MoGeSi (F222)

MoGeSi was modelled from TiGeSi (F222; itself made from TiSi2 by substitution) by replacing Ti by Mo.

We optimised the atoms and lattice with plane-wave r2SCAN in our DFT code, keeping the symmetry. For comparison we relaxed it with PBEsol (our DFT code).

Computing times, on virtual CPUs of a shared AMD EPYC server
Method | k-points | One run
r2SCAN (our DFT code) | 10×10×10 | 93 s on 1 CPU
PBEsol (our DFT code) | 10×10×10 | 53 s on 1 CPU
TM (VASP) | 10×10×10 | not given
LAK (VASP) | 10×10×10 | not given
HSE06 (our DFT code) | 8×8×8 | 77 s on 4 CPUs
HISS (our DFT code) | 8×8×8 | 70 s on 4 CPUs
PBEsol+DMFT (w2dynamics) | 10×10×10 | not given
One run is the wall time to compute the 6-atom cell from scratch, at fixed geometry with those k-points, plus any analysis of its bands, orbitals and charges, which differs between methods. DMFT's k-points and times are for primitive cells, which can have fewer atoms, and one run covers its bands and all the iterations of its loop.

The plasma energy is the unscreened one, from the bands' slopes on the Fermi surface, which was sampled on a fine grid of its own, and not on the k-mesh. It is not the plasmon's energy, which is shifted by transitions between bands. Among metals that have been measured, Drude fits to optical data mostly come within 10% of such values for simple and noble metals. They are up to about 40% lower for transition metals and their compounds, and lower still for strongly correlated ones. The mean over directions is a root mean square. The product ρλ of resistivity and mean free path follows from the Fermi surface alone, which was sampled on a fine grid of its own, and not on the k-mesh. It assumes one mean free path λ for all electrons, and gives neither ρ nor λ by itself. The smaller it is, the less resistivity a thin film's or wire's surfaces add. As a guide to real films it is rough: among metals that have been measured, fits to resistivity against thickness match it for some, and are larger for most, at times tenfold. The mean over directions is a harmonic one.

The crystal is orthorhombic (F222). Its primitive cell in extended XYZ format, in Å:
6
Lattice="0 4.1489 4.3867 2.3436 0 4.3867 2.3436 4.1489 0" pbc="T T T"
Si 2.344 6.933 4.387
Si 2.344 1.364 4.387
Mo 2.344 4.149 4.387
Mo 3.515 6.223 6.58
Ge 1.172 0.726 2.193
Ge 1.172 3.423 2.193

Property | Method and value
Formation energy (eV/atom) | r2SCAN gives −0.154, PBEsol gives −0.305
Volume per atom (Å³) | r2SCAN gives 14.22, PBEsol gives 14.05
Drude plasma energy (mean over directions), in eV | r2SCAN gives 1.91, PBEsol gives 2.23
Resistivity times mean free path, ρλ (mean over directions), in 10⁻¹⁶ Ω m² | r2SCAN gives 51.3, PBEsol gives 36.5

It has no band gap in r2SCAN, and the states at the Fermi level are mainly Mo d. It has none in HSE06 or HISS either. Dynamical mean-field theory (PBEsol+DMFT in w2dynamics; U = 3.2 eV and J = 0.53 eV on Mo d) describes the paramagnet at 600 K. Such results depend on U and J. The paramagnet is a Fermi liquid. It has a mass enhancement of 1.1 and no large unscreened d moment.

At 0 K, PBEsol finds an imaginary vibration in a supercell of 384 atoms, which may only come from too few k-points.